Relaxed structures: Cu2CdSnSeTe3

The amount of P in Cu2CdSnSeTe3 was varied, by putting it in place of one Te atom (site 2 of 2) in cells of 32 and 16 atoms. In each cell the atoms and the lattice relaxed.

P substituting for Te (site 2 of 2) in Cu2CdSnSeTe3 (Cm), 8.33% P, relaxed in r2SCAN:
32
Lattice="0.0057 8.6449 -0.0139 -8.5751 -4.3378 6.0426 8.6592 4.3186 6.0288" pbc="T T T"
Te 0.06 4.339 1.165
Se -0.036 8.594 1.215
Sn -2.042 -0.005 2.9
Cd -2.203 4.32 2.858
Sn 2.262 4.322 2.9
Cd 2.082 8.65 2.85
Te 6.504 6.485 4.608
Te -6.42 -2.175 4.676
Te -6.441 2.174 4.687
Te -2.113 2.155 4.67
Te 2.215 2.169 4.68
Te -2.112 6.491 4.662
Te 2.189 6.481 4.661
P 6.509 10.762 4.682
Cu 4.578 10.672 5.811
Cu 8.631 6.353 6.026
Cu 4.377 6.574 6.024
Cu -4.274 -2.051 6.077
Cu -4.266 2.041 6.083
Cu 0.045 2.284 6.082
Cu 0.044 6.381 6.066
Te 4.419 4.274 7.216
Se 4.358 8.663 7.24
Te 0.072 0.005 7.32
Te -4.161 4.329 7.314
Se -4.233 -0.012 7.374
Se -0.02 4.343 7.371
Cd 2.151 4.323 8.907
Sn 2.349 8.635 8.924
Cd -2.149 -0.276 9.134
Sn -2.004 4.505 9.131
Cu -0.138 6.545 11.856

P substituting for Te (site 2 of 2) in Cu2CdSnSeTe3 (Cm), 8.33% P, relaxed in PBEsol:
32
Lattice="0.0059 8.5571 -0.0144 -8.5031 -4.2944 5.9939 8.5851 4.2745 5.9776" pbc="T T T"
Te 0.049 4.297 1.131
Se -0.015 8.504 1.182
Cd -2.178 4.273 2.831
Cd 2.066 8.561 2.826
Sn -2.023 -0.005 2.874
Sn 2.246 4.275 2.874
Te -2.1 6.408 4.64
Te 2.165 6.429 4.639
Te 6.444 6.405 4.577
Te -6.374 -2.139 4.655
Te -6.39 2.136 4.671
Te -2.1 2.147 4.651
Te 2.189 2.131 4.661
P 6.449 10.673 4.668
Cu 4.518 10.566 5.769
Cu -4.244 -2.029 6.026
Cu -4.235 2.015 6.035
Cu 0.039 2.262 6.033
Cu 0.038 6.312 6.014
Cu 8.552 6.283 5.974
Cu 4.334 6.509 5.971
Te 4.366 4.229 7.134
Te 0.059 0.003 7.245
Te -4.135 4.283 7.238
Se 4.345 8.578 7.153
Se -4.172 -0.014 7.298
Se -0.005 4.298 7.294
Cd 2.138 4.279 8.834
Sn 2.339 8.544 8.849
Cd -2.126 -0.275 9.05
Sn -1.985 4.467 9.058
Cu -0.127 6.488 11.768

P substituting for Te (site 2 of 2) in Cu2CdSnSeTe3 (Cm), 16.7% P, relaxed in r2SCAN:
16
Lattice="0.0377 -4.323 6.0082 0.0466 4.2817 5.9783 -8.5166 -0.0089 -0.001" pbc="T T T"
Te -4.154 -0.028 1.23
Se -0.091 -0.02 1.277
Cd -6.46 0.002 2.827
Sn -2.032 0.182 3.059
Te -6.353 -2.157 4.647
Te -2.091 -2.161 4.593
P -2.083 2.108 4.652
Te -6.343 2.155 4.654
Cu -3.987 2.004 5.832
Cu -0.178 2.234 5.831
Cu 0.013 -2.281 6.04
Cu -4.196 -2.069 6.035
Te -8.462 0.001 7.21
Se -4.16 0 7.261
Sn -6.215 -0.029 8.863
Cd -2.126 -0.288 9.039

P substituting for Te (site 2 of 2) in Cu2CdSnSeTe3 (Cm), 16.7% P, relaxed in PBEsol:
16
Lattice="0.0371 -4.2815 5.9493 0.0465 4.2393 5.9188 -8.4542 -0.0094 -0.0009" pbc="T T T"
Te -4.134 -0.03 1.2
Se -0.077 -0.024 1.247
Cd -6.41 0.003 2.799
Sn -2.016 0.189 3.033
Te -2.08 -2.157 4.556
Te -6.313 -2.123 4.616
Te -6.299 2.117 4.632
P -2.071 2.106 4.635
Cu -3.979 1.983 5.781
Cu -0.163 2.218 5.781
Cu 0.008 -2.265 5.979
Cu -4.172 -2.049 5.972
Te 0.044 0.011 7.119
Se -4.104 0 7.167
Sn -6.162 -0.035 8.773
Cd -2.105 -0.292 8.941
